Crystal record: Y4ZrTiZn6 (C2/m)

This crystal was built from Y2ZrZn3 (P-3m1) by replacing 50% of the Zr by Hf in an ordered pattern, then replacing Hf by Ti. Relaxed with PBEsol (VASP) in place of PBEsol (our DFT code), this cell has a mean distance from the Hf site to its 8 nearest neighbours of 2.89 Å in place of 2.95 Å, so its geometry is uncertain.

Method
r2SCAN: meta-GGA DFT (our DFT code), gave the structure
HSE06: hybrid DFT (our DFT code), relaxed for itself
PBEsol: plane-wave DFT (our DFT code), relaxed for itself

Computing times, on virtual CPUs of a shared AMD EPYC server
Method | k-points | One run
r2SCAN (our DFT code) | 7×7×7 | 2.2 min on 6 CPUs
PBEsol (our DFT code) | 7×7×7 | 3 min on 4 CPUs
r2SCAN (our DFT code, second run) | 7×7×7 | 2.1 min on 4 CPUs
HSE06 (our DFT code) | 7×7×7 | 3.1 min on 16 CPUs
PBEsol+DMFT (w2dynamics) | 8×8×8 | not given
One run is the wall time to compute the 12-atom cell from scratch, at fixed geometry with those k-points, plus any analysis of its bands, orbitals and charges, which differs between methods. DMFT's k-points and times are for primitive cells, which can have fewer atoms, and one run covers its bands and all the iterations of its loop.

r2SCAN tends to overstate a metal's moments. HSE06 tends to make a metal's bands too wide and its moments too large, so a GGA is often nearer to measurement. The density of states is a broadened average over interpolated bands, and can be 20% or more from the value at the Fermi level itself. Bulk Y4ZrTiZn6 was computed with parallel spins. At its relaxed geometry under PBEsol, the lower of two antiparallel starts ends within 15 meV per magnetic atom, so the true order is left open. That test may not hold for r2SCAN, which finds much larger moments.

Structure
The crystal is monoclinic (C2/m). Its primitive cell in extended XYZ format, in Å:
12
Lattice="2.4507 -4.2448 0 -4.9208 -0.0112 -6.0239 4.8663 -0.0203 -5.9796" pbc="T T T"
Zn 2.431 -4.256 -9.011
Zn -0.035 -0.02 -2.992
Zn 2.411 -1.438 -7.041
Zn -2.512 -1.45 -7.017
Zn -0.015 -2.838 -4.962
Zn 4.908 -2.826 -4.986
Y -2.496 -1.441 -4.128
Y 2.479 -1.398 -4.109
Y 4.892 -2.835 -7.875
Y -0.083 -2.878 -7.894
Ti 0 0 0
Zr -0.027 -0.016 -6.002

Properties
Method | Formation energy (eV/atom) | Spin moment per atom (μB) | Volume per atom (Å³) | Density of states within 0.4 eV of E_F (states/eV per atom)
r2SCAN | −0.307 | 0.02 | 20.77 | 0.64
HSE06 | −0.310 | 0.03 | 21.20 | 0.52
PBEsol | −0.249 | 0.08 | 19.95 | 0.90

It has no band gap in r2SCAN. It has none in HSE06 either. In VASP, PBEsol gives a spin moment per atom of 0.00 μB (while in our DFT code it gives 0.08 μB). Dynamical mean-field theory (PBEsol+DMFT in w2dynamics; U = 3.7 eV and J = 0.57 eV on Ti d) describes the paramagnet at 600 K. Such results depend on U and J. The paramagnet is a metal whose quasiparticles are damped, so its mass enhancement is rough. It has a mass enhancement of 1.5 and unscreened d moments of up to 1.2 μB.

Stability
At 0 K, r2SCAN finds no imaginary vibration at the zone centre.